Relaxed structures: InAl3Ga3P4Sb3

Biaxial strain was applied to InAl3Ga3P4Sb3 in the (001) plane. Positive strain is tensile. Indices refer to the conventional cell of the ordered crystal (Cm). The atoms and the rest of the lattice relaxed, so that the only stress is the imposed one.

InAl3Ga3P4Sb3 (Cm), -3% biaxial strain in the (001) plane, relaxed in HSE06:
{"group": "Cm", "cell": {"a": 13.277, "b": 3.977, "c": 12.569, "beta": 96.0}, "sites": [["Al", "2a", 0.0137, 0, 0.019], ["Al", "2a", 0.1964, 0.5, 0.8453], ["Al", "2a", 0.3669, 0.5, 0.4268], ["Ga", "2a", 0.0632, 0.5, 0.2953], ["Ga", "2a", 0.1292, 0, 0.5718], ["Ga", "2a", 0.4369, 0, 0.7209], ["In", "2a", 0.2912, 0, 0.1127], ["P", "2a", 0.0367, 0, 0.3966], ["P", "2a", 0.1025, 0.5, 0.6728], ["P", "2a", 0.1689, 0, 0.9438], ["P", "2a", 0.4822, 0, 0.1156], ["Sb", "2a", 0.2487, 0.5, 0.2492], ["Sb", "2a", 0.3202, 0, 0.5424], ["Sb", "2a", 0.3932, 0.5, 0.8378]]}

InAl3Ga3P4Sb3 (Cm), -3% biaxial strain in the (001) plane, relaxed in PBEsol:
{"group": "Cm", "cell": {"a": 13.227, "b": 3.968, "c": 12.528, "beta": 95.99}, "sites": [["Al", "2a", 0.0143, 0, 0.0205], ["Al", "2a", 0.1961, 0.5, 0.844], ["Al", "2a", 0.3668, 0.5, 0.4268], ["Ga", "2a", 0.0633, 0.5, 0.2963], ["Ga", "2a", 0.1287, 0, 0.5715], ["Ga", "2a", 0.4371, 0, 0.7217], ["In", "2a", 0.2912, 0, 0.1111], ["P", "2a", 0.0372, 0, 0.3967], ["P", "2a", 0.1019, 0.5, 0.6714], ["P", "2a", 0.1686, 0, 0.9424], ["P", "2a", 0.4827, 0, 0.1171], ["Sb", "2a", 0.2485, 0.5, 0.2483], ["Sb", "2a", 0.32, 0, 0.5434], ["Sb", "2a", 0.3937, 0.5, 0.8389]]}

InAl3Ga3P4Sb3 (Cm), -3% biaxial strain in the (001) plane, relaxed in r2SCAN:
{"group": "Cm", "cell": {"a": 13.279, "b": 3.979, "c": 12.557, "beta": 95.96}, "sites": [["Al", "2a", 0.0138, 0, 0.0191], ["Al", "2a", 0.1963, 0.5, 0.8448], ["Al", "2a", 0.3671, 0.5, 0.4272], ["Ga", "2a", 0.0634, 0.5, 0.2955], ["Ga", "2a", 0.129, 0, 0.5717], ["Ga", "2a", 0.437, 0, 0.7209], ["In", "2a", 0.2912, 0, 0.1127], ["P", "2a", 0.0367, 0, 0.3966], ["P", "2a", 0.1021, 0.5, 0.6723], ["P", "2a", 0.1688, 0, 0.9433], ["P", "2a", 0.4825, 0, 0.1159], ["Sb", "2a", 0.2487, 0.5, 0.2496], ["Sb", "2a", 0.32, 0, 0.5429], ["Sb", "2a", 0.3933, 0.5, 0.8376]]}

InAl3Ga3P4Sb3 (Cm), -1.5% biaxial strain in the (001) plane, relaxed in HSE06:
{"group": "Cm", "cell": {"a": 13.482, "b": 4.038, "c": 12.42, "beta": 95.76}, "sites": [["Al", "2a", 0.0141, 0, 0.0185], ["Al", "2a", 0.1971, 0.5, 0.8461], ["Al", "2a", 0.3675, 0.5, 0.4273], ["Ga", "2a", 0.0633, 0.5, 0.295], ["Ga", "2a", 0.1297, 0, 0.5721], ["Ga", "2a", 0.4373, 0, 0.7212], ["In", "2a", 0.2921, 0, 0.1138], ["P", "2a", 0.0359, 0, 0.3962], ["P", "2a", 0.102, 0.5, 0.6728], ["P", "2a", 0.1692, 0, 0.944], ["P", "2a", 0.4814, 0, 0.1144], ["Sb", "2a", 0.2481, 0.5, 0.2493], ["Sb", "2a", 0.3197, 0, 0.542], ["Sb", "2a", 0.3926, 0.5, 0.8374]]}

InAl3Ga3P4Sb3 (Cm), -1.5% biaxial strain in the (001) plane, relaxed in PBEsol:
{"group": "Cm", "cell": {"a": 13.432, "b": 4.03, "c": 12.369, "beta": 95.73}, "sites": [["Al", "2a", 0.0148, 0, 0.02], ["Al", "2a", 0.1968, 0.5, 0.8448], ["Al", "2a", 0.3674, 0.5, 0.4273], ["Ga", "2a", 0.0634, 0.5, 0.2959], ["Ga", "2a", 0.1291, 0, 0.5718], ["Ga", "2a", 0.4376, 0, 0.7219], ["In", "2a", 0.2922, 0, 0.1124], ["P", "2a", 0.0364, 0, 0.3962], ["P", "2a", 0.1014, 0.5, 0.6715], ["P", "2a", 0.1691, 0, 0.9427], ["P", "2a", 0.4818, 0, 0.1158], ["Sb", "2a", 0.2478, 0.5, 0.2484], ["Sb", "2a", 0.3194, 0, 0.5429], ["Sb", "2a", 0.393, 0.5, 0.8383]]}

InAl3Ga3P4Sb3 (Cm), -1.5% biaxial strain in the (001) plane, relaxed in r2SCAN:
{"group": "Cm", "cell": {"a": 13.484, "b": 4.041, "c": 12.408, "beta": 95.71}, "sites": [["Al", "2a", 0.0143, 0, 0.0187], ["Al", "2a", 0.197, 0.5, 0.8455], ["Al", "2a", 0.3676, 0.5, 0.4277], ["Ga", "2a", 0.0635, 0.5, 0.2953], ["Ga", "2a", 0.1295, 0, 0.5719], ["Ga", "2a", 0.4374, 0, 0.7212], ["In", "2a", 0.2921, 0, 0.1138], ["P", "2a", 0.0359, 0, 0.3962], ["P", "2a", 0.1016, 0.5, 0.6723], ["P", "2a", 0.1691, 0, 0.9435], ["P", "2a", 0.4818, 0, 0.1148], ["Sb", "2a", 0.2481, 0.5, 0.2496], ["Sb", "2a", 0.3195, 0, 0.5424], ["Sb", "2a", 0.3927, 0.5, 0.8371]]}

InAl3Ga3P4Sb3 (Cm), +1.5% biaxial strain in the (001) plane, relaxed in HSE06:
{"group": "Cm", "cell": {"a": 13.893, "b": 4.161, "c": 12.131, "beta": 95.16}, "sites": [["Al", "2a", 0.0148, 0, 0.0176], ["Al", "2a", 0.1978, 0.5, 0.8474], ["Al", "2a", 0.3684, 0.5, 0.4282], ["Ga", "2a", 0.0637, 0.5, 0.2943], ["Ga", "2a", 0.1302, 0, 0.5725], ["Ga", "2a", 0.4379, 0, 0.7218], ["In", "2a", 0.2937, 0, 0.1158], ["P", "2a", 0.0346, 0, 0.3955], ["P", "2a", 0.1011, 0.5, 0.6731], ["P", "2a", 0.1698, 0, 0.9445], ["P", "2a", 0.4803, 0, 0.1122], ["Sb", "2a", 0.2473, 0.5, 0.2493], ["Sb", "2a", 0.319, 0, 0.5412], ["Sb", "2a", 0.3915, 0.5, 0.8367]]}

InAl3Ga3P4Sb3 (Cm), +1.5% biaxial strain in the (001) plane, relaxed in PBEsol:
{"group": "Cm", "cell": {"a": 13.841, "b": 4.152, "c": 12.06, "beta": 95.05}, "sites": [["Al", "2a", 0.0155, 0, 0.0188], ["Al", "2a", 0.1976, 0.5, 0.8463], ["Al", "2a", 0.3684, 0.5, 0.4283], ["Ga", "2a", 0.0636, 0.5, 0.2951], ["Ga", "2a", 0.1297, 0, 0.5724], ["Ga", "2a", 0.4381, 0, 0.7224], ["In", "2a", 0.2939, 0, 0.1146], ["P", "2a", 0.0351, 0, 0.3955], ["P", "2a", 0.1005, 0.5, 0.6719], ["P", "2a", 0.1699, 0, 0.9433], ["P", "2a", 0.4806, 0, 0.1131], ["Sb", "2a", 0.2469, 0.5, 0.2487], ["Sb", "2a", 0.3185, 0, 0.542], ["Sb", "2a", 0.3917, 0.5, 0.8376]]}

InAl3Ga3P4Sb3 (Cm), +1.5% biaxial strain in the (001) plane, relaxed in r2SCAN:
{"group": "Cm", "cell": {"a": 13.895, "b": 4.164, "c": 12.12, "beta": 95.09}, "sites": [["Al", "2a", 0.015, 0, 0.0178], ["Al", "2a", 0.1977, 0.5, 0.8468], ["Al", "2a", 0.3685, 0.5, 0.4286], ["Ga", "2a", 0.0638, 0.5, 0.2946], ["Ga", "2a", 0.13, 0, 0.5723], ["Ga", "2a", 0.4379, 0, 0.7218], ["In", "2a", 0.2937, 0, 0.1157], ["P", "2a", 0.0347, 0, 0.3956], ["P", "2a", 0.1007, 0.5, 0.6726], ["P", "2a", 0.1697, 0, 0.9439], ["P", "2a", 0.4807, 0, 0.1126], ["Sb", "2a", 0.2472, 0.5, 0.2496], ["Sb", "2a", 0.3188, 0, 0.5416], ["Sb", "2a", 0.3917, 0.5, 0.8366]]}

InAl3Ga3P4Sb3 (Cm), +3% biaxial strain in the (001) plane, relaxed in HSE06:
{"group": "Cm", "cell": {"a": 14.099, "b": 4.223, "c": 11.992, "beta": 94.82}, "sites": [["Al", "2a", 0.0151, 0, 0.0171], ["Al", "2a", 0.198, 0.5, 0.848], ["Al", "2a", 0.3688, 0.5, 0.4286], ["Ga", "2a", 0.0638, 0.5, 0.2939], ["Ga", "2a", 0.1303, 0, 0.5726], ["Ga", "2a", 0.438, 0, 0.7221], ["In", "2a", 0.2944, 0, 0.1167], ["P", "2a", 0.0341, 0, 0.3952], ["P", "2a", 0.1006, 0.5, 0.6732], ["P", "2a", 0.1701, 0, 0.9447], ["P", "2a", 0.4799, 0, 0.1111], ["Sb", "2a", 0.2471, 0.5, 0.2493], ["Sb", "2a", 0.3188, 0, 0.5409], ["Sb", "2a", 0.391, 0.5, 0.8366]]}

InAl3Ga3P4Sb3 (Cm), +3% biaxial strain in the (001) plane, relaxed in PBEsol:
{"group": "Cm", "cell": {"a": 14.046, "b": 4.214, "c": 11.908, "beta": 94.65}, "sites": [["Al", "2a", 0.0158, 0, 0.0183], ["Al", "2a", 0.1978, 0.5, 0.847], ["Al", "2a", 0.3689, 0.5, 0.4288], ["Ga", "2a", 0.0637, 0.5, 0.2947], ["Ga", "2a", 0.1298, 0, 0.5726], ["Ga", "2a", 0.4382, 0, 0.7227], ["In", "2a", 0.2947, 0, 0.1154], ["P", "2a", 0.0346, 0, 0.3952], ["P", "2a", 0.1, 0.5, 0.6721], ["P", "2a", 0.1703, 0, 0.9435], ["P", "2a", 0.4801, 0, 0.1118], ["Sb", "2a", 0.2467, 0.5, 0.2487], ["Sb", "2a", 0.3182, 0, 0.5417], ["Sb", "2a", 0.3911, 0.5, 0.8375]]}

InAl3Ga3P4Sb3 (Cm), +3% biaxial strain in the (001) plane, relaxed in r2SCAN:
{"group": "Cm", "cell": {"a": 14.101, "b": 4.226, "c": 11.981, "beta": 94.74}, "sites": [["Al", "2a", 0.0153, 0, 0.0173], ["Al", "2a", 0.1978, 0.5, 0.8474], ["Al", "2a", 0.3688, 0.5, 0.4289], ["Ga", "2a", 0.0639, 0.5, 0.2942], ["Ga", "2a", 0.1301, 0, 0.5724], ["Ga", "2a", 0.4381, 0, 0.7221], ["In", "2a", 0.2944, 0, 0.1165], ["P", "2a", 0.0342, 0, 0.3953], ["P", "2a", 0.1003, 0.5, 0.6728], ["P", "2a", 0.17, 0, 0.9441], ["P", "2a", 0.4803, 0, 0.1116], ["Sb", "2a", 0.247, 0.5, 0.2496], ["Sb", "2a", 0.3186, 0, 0.5412], ["Sb", "2a", 0.3912, 0.5, 0.8365]]}

InAl3Ga3P4Sb3 (Cm), +3% biaxial strain in the (001) plane, other dimensions held, relaxed in HSE06:
{"group": "Cm", "cell": {"a": 14.098, "b": 4.223, "c": 12.277, "beta": 95.63}, "sites": [["Al", "2a", 0.0146, 0, 0.0165], ["Al", "2a", 0.198, 0.5, 0.8485], ["Al", "2a", 0.3685, 0.5, 0.4286], ["Ga", "2a", 0.0636, 0.5, 0.2935], ["Ga", "2a", 0.1305, 0, 0.5727], ["Ga", "2a", 0.438, 0, 0.7213], ["In", "2a", 0.2936, 0, 0.1179], ["P", "2a", 0.0341, 0, 0.3954], ["P", "2a", 0.1011, 0.5, 0.6739], ["P", "2a", 0.17, 0, 0.9456], ["P", "2a", 0.4797, 0, 0.1113], ["Sb", "2a", 0.2473, 0.5, 0.2495], ["Sb", "2a", 0.3193, 0, 0.5403], ["Sb", "2a", 0.3916, 0.5, 0.8352]]}

InAl3Ga3P4Sb3 (Cm), +3% biaxial strain in the (001) plane, other dimensions held, relaxed in PBEsol:
{"group": "Cm", "cell": {"a": 14.045, "b": 4.214, "c": 12.217, "beta": 95.58}, "sites": [["Al", "2a", 0.0152, 0, 0.0176], ["Al", "2a", 0.1979, 0.5, 0.8476], ["Al", "2a", 0.3686, 0.5, 0.4287], ["Ga", "2a", 0.0635, 0.5, 0.2942], ["Ga", "2a", 0.13, 0, 0.5726], ["Ga", "2a", 0.4382, 0, 0.7217], ["In", "2a", 0.2938, 0, 0.1169], ["P", "2a", 0.0346, 0, 0.3954], ["P", "2a", 0.1006, 0.5, 0.6728], ["P", "2a", 0.1701, 0, 0.9447], ["P", "2a", 0.48, 0, 0.112], ["Sb", "2a", 0.2468, 0.5, 0.249], ["Sb", "2a", 0.3188, 0, 0.541], ["Sb", "2a", 0.3919, 0.5, 0.8357]]}

InAl3Ga3P4Sb3 (Cm), +3% biaxial strain in the (001) plane, other dimensions held, relaxed in r2SCAN:
{"group": "Cm", "cell": {"a": 14.1, "b": 4.226, "c": 12.267, "beta": 95.58}, "sites": [["Al", "2a", 0.0149, 0, 0.0168], ["Al", "2a", 0.1979, 0.5, 0.8479], ["Al", "2a", 0.3686, 0.5, 0.4289], ["Ga", "2a", 0.0637, 0.5, 0.2937], ["Ga", "2a", 0.1302, 0, 0.5725], ["Ga", "2a", 0.438, 0, 0.7213], ["In", "2a", 0.2936, 0, 0.1178], ["P", "2a", 0.0341, 0, 0.3955], ["P", "2a", 0.1007, 0.5, 0.6735], ["P", "2a", 0.1699, 0, 0.945], ["P", "2a", 0.4801, 0, 0.1117], ["Sb", "2a", 0.2471, 0.5, 0.2498], ["Sb", "2a", 0.3191, 0, 0.5407], ["Sb", "2a", 0.3918, 0.5, 0.8351]]}
